Relaxed structures: HfZrSSe3

Sheets with different numbers of (100) layers were taken from layered HfZrSSe3, stacked as in the bulk. Indices refer to the conventional cell of the ordered crystal (Cm). Each sheet stands free in vacuum, and its atoms and in-plane lattice relaxed.

HfZrSSe3 (Cm), relaxed in HSE06+D3 (VASP):
{"group": "Cm", "cell": {"a": 14.098, "b": 3.728, "c": 6.45, "beta": 117.15}, "sites": [["Hf", "2a", 0.4974, 0.5, 0.9944], ["S", "2a", 0.3869, 0.5, 0.5567], ["Se", "2a", 0.1231, 0, 0.453], ["Se", "2a", 0.1236, 0.5, 0.9605], ["Se", "2a", 0.3724, 0, 0.0368], ["Zr", "2a", 0.4965, 0, 0.4986]]}

HfZrSSe3 (Cm), relaxed in rVV10 (our DFT code):
{"group": "Cm", "cell": {"a": 13.88, "b": 3.781, "c": 6.534, "beta": 118.04}, "sites": [["Hf", "2a", 0.4972, 0.5, 0.9937], ["S", "2a", 0.3824, 0.5, 0.5515], ["Se", "2a", 0.1286, 0, 0.4589], ["Se", "2a", 0.1292, 0.5, 0.9664], ["Se", "2a", 0.3668, 0, 0.0316], ["Zr", "2a", 0.4959, 0, 0.4979]]}

HfZrSSe3 (Cm), relaxed in r2SCAN+D3(BJ) (our DFT code):
{"group": "Cm", "cell": {"a": 13.856, "b": 3.743, "c": 6.47, "beta": 117.78}, "sites": [["Hf", "2a", 0.4974, 0.5, 0.9944], ["S", "2a", 0.3839, 0.5, 0.5535], ["Se", "2a", 0.1261, 0, 0.4559], ["Se", "2a", 0.1267, 0.5, 0.9637], ["Se", "2a", 0.3696, 0, 0.0338], ["Zr", "2a", 0.4964, 0, 0.4987]]}

A sheet of HfZrSSe3 (Cm), 1 layer, relaxed in HSE06+D3 (VASP):
6
Lattice="6.4606 0 0 0 3.734 0 0 0 16.2147" pbc="T T F"
Se 5.402 1.867 6.528
S 2.134 0 6.716
Hf 0.019 0 8.102
Zr 3.218 1.867 8.086
Se 4.325 0 9.676
Se 1.054 1.867 9.685

A sheet of HfZrSSe3 (Cm), 1 layer, relaxed in rVV10 (our DFT code):
6
Lattice="6.5402 0 0 0 3.784 0 0 0 16.2147" pbc="T T F"
Se 5.465 1.892 6.497
S 2.162 0 6.7
Hf 0.021 0 8.102
Zr 3.26 1.892 8.076
Se 4.375 0 9.703
Se 1.067 1.892 9.714

A sheet of HfZrSSe3 (Cm), 1 layer, relaxed in r2SCAN+D3(BJ) (our DFT code):
6
Lattice="6.4844 0 0 0 3.7501 0 0 0 16.2147" pbc="T T F"
Se 5.422 1.875 6.529
S 2.142 0 6.716
Hf 0.019 0 8.103
Zr 3.23 1.875 8.083
Se 4.341 0 9.675
Se 1.058 1.875 9.685

A sheet of HfZrSSe3 (Cm), 2 layers, relaxed in HSE06+D3 (VASP):
12
Lattice="6.4543 0 0 0 3.7304 0 0 0 22.3405" pbc="T T F"
Se 5.396 1.865 6.433
S 2.137 0 6.625
Hf 0.021 0 8.006
Zr 3.217 1.865 7.999
Se 4.326 0 9.585
Se 1.051 1.865 9.589
Se 2.165 0 12.751
S 5.352 1.865 12.931
Zr 6.435 0 14.302
Hf 3.241 1.865 14.322
Se 4.275 0 15.905
Se 1.086 1.865 15.893

A sheet of HfZrSSe3 (Cm), 2 layers, relaxed in rVV10 (our DFT code):
12
Lattice="6.5369 0 0 0 3.7823 0 0 0 22.3405" pbc="T T F"
Se 5.458 1.891 6.483
S 2.167 0 6.694
Hf 0.021 0 8.083
Zr 3.259 1.891 8.078
Se 4.38 0 9.701
Se 1.06 1.891 9.702
Se 2.193 0 12.638
S 5.423 1.891 12.823
Zr 6.52 0 14.206
Hf 3.286 1.891 14.241
Se 1.096 1.891 15.835
Se 4.334 0 15.853

A sheet of HfZrSSe3 (Cm), 2 layers, relaxed in r2SCAN+D3(BJ) (our DFT code):
12
Lattice="6.4771 0 0 0 3.7462 0 0 0 22.3405" pbc="T T F"
Se 5.413 1.873 6.513
S 2.146 0 6.707
Hf 0.021 0 8.084
Zr 3.228 1.873 8.082
Se 4.343 0 9.668
Se 1.052 1.873 9.67
Se 2.174 0 12.673
S 5.37 1.873 12.845
Zr 6.458 0 14.215
Hf 3.253 1.873 14.245
Se 4.293 0 15.826
Se 1.089 1.873 15.81

A sheet of HfZrSSe3 (Cm), 3 layers, relaxed in HSE06+D3 (VASP):
18
Lattice="6.4529 0 0 0 3.7296 0 0 0 28.4663" pbc="T T F"
Se 5.397 1.865 6.35
S 2.139 0 6.542
Hf 0.023 0 7.923
Zr 3.219 1.865 7.916
Se 4.328 0 9.503
Se 1.053 1.865 9.507
Se 2.164 0 12.658
S 5.355 1.865 12.84
Zr 6.436 0 14.215
Hf 3.242 1.865 14.226
Se 4.273 0 15.808
Se 1.092 1.865 15.801
Se 5.384 1.865 18.959
S 2.118 0 19.138
Hf 0.007 0 20.53
Zr 3.2 1.865 20.509
Se 4.306 0 22.101
Se 1.042 1.865 22.114

A sheet of HfZrSSe3 (Cm), 3 layers, relaxed in rVV10 (our DFT code):
18
Lattice="6.5359 0 0 0 3.7818 0 0 0 28.4663" pbc="T T F"
Se 5.457 1.891 6.482
S 2.167 0 6.694
Hf 0.021 0 8.083
Zr 3.258 1.891 8.078
Se 4.38 0 9.702
Se 1.059 1.891 9.702
Se 2.188 0 12.626
S 5.427 1.891 12.817
Zr 6.519 0 14.208
Hf 3.287 1.891 14.223
Se 4.327 0 15.84
Se 1.104 1.891 15.833
Se 5.457 1.891 18.764
S 2.15 0 18.948
Zr 3.247 1.891 20.331
Hf 0.014 0 20.368
Se 4.36 0 21.961
Se 1.063 1.891 21.98

A sheet of HfZrSSe3 (Cm), 3 layers, relaxed in r2SCAN+D3(BJ) (our DFT code):
18
Lattice="6.4747 0 0 0 3.7448 0 0 0 28.4663" pbc="T T F"
Se 5.411 1.872 6.511
S 2.145 0 6.704
Hf 0.021 0 8.082
Zr 3.227 1.872 8.08
Se 4.342 0 9.667
Se 1.052 1.872 9.668
Se 2.17 0 12.66
S 5.373 1.872 12.837
Zr 6.456 0 14.214
Hf 3.253 1.872 14.226
Se 4.286 0 15.81
Se 1.095 1.872 15.802
Se 5.407 1.872 18.801
S 2.126 0 18.971
Zr 3.214 1.872 20.343
Hf 0.011 0 20.372
Se 4.321 0 21.938
Se 1.05 1.872 21.954
